Relaxed structures: BaMnSb2

In BaMnSb2, every Ba atom was replaced by Ca or Eu. Each began in the structure of BaMnSb2, and the atoms and the lattice relaxed within its symmetry.

CaMnSb2 (I4/mmm), held on the lattice of BaMnSb2, spin-polarized, relaxed in PBE (VASP):
{"group": "I4/mmm", "cell": {"a": 4.488, "c": 24.548}, "sites": [["Ca", "4e", 0, 0, 0.111], ["Mn", "4d", 0, 0.5, 0.25], ["Sb", "4c", 0, 0.5, 0], ["Sb", "4e", 0, 0, 0.3205]]}
